Computed properties of BaZrAl6 (P4/mmm)

This crystal was built from BaZrIn6 (P4/mmm; itself made from LaIn3 by substitution) by replacing In by Al.

How was it computed?
PBEsol: plane-wave DFT (VASP), gave the structure
PET-OMat-S: machine-learned potential, relaxed for itself

Computing times, on virtual CPUs of a shared server
Method | k-points | One run
PBEsol (VASP) | 9×9×5 | 85 s on 1 CPU
PET-OMat-S | n/a | under 1 s on 1 CPU
One run is the wall time to compute the 8-atom cell from scratch, at fixed geometry with those k-points, plus any analysis of its bands, orbitals and charges, which differs between methods.

A machine-learned potential finds that this structure, once disturbed, distorts and gains at least 105 meV per atom. The density of states is a broadened average over interpolated bands, and can be 20% or more from the value at the Fermi level itself.

Where are the atoms?
The crystal is tetragonal (P4/mmm). Its primitive cell in extended XYZ format, in Å:
8
Lattice="0 4.3152 0 0 0 4.3152 8.6494 0 0" pbc="T T T"
Zr 4.325 0 0
Al 2.345 0 2.158
Al 0 2.158 2.158
Al 2.345 2.158 0
Al 6.304 0 2.158
Al 4.325 2.158 2.158
Al 6.304 2.158 0
Ba 0 0 0

What is known of its stability?
At 0 K, PET-OMat-S finds it unstable, with imaginary vibration at the zone centre (down to 106i cm⁻¹).

What does the calculation predict?
Method | Formation energy (eV/atom) | Volume per atom (Å³) | Bulk modulus (GPa) | Density of states at E_F (states/eV per atom)
PBEsol | −0.132 | 20.13 | n/a | 0.39
PET-OMat-S | −0.116 | 20.88 | 60 | n/a

It has no band gap in PBEsol, and the states at the Fermi level are mainly Zr d and Al p.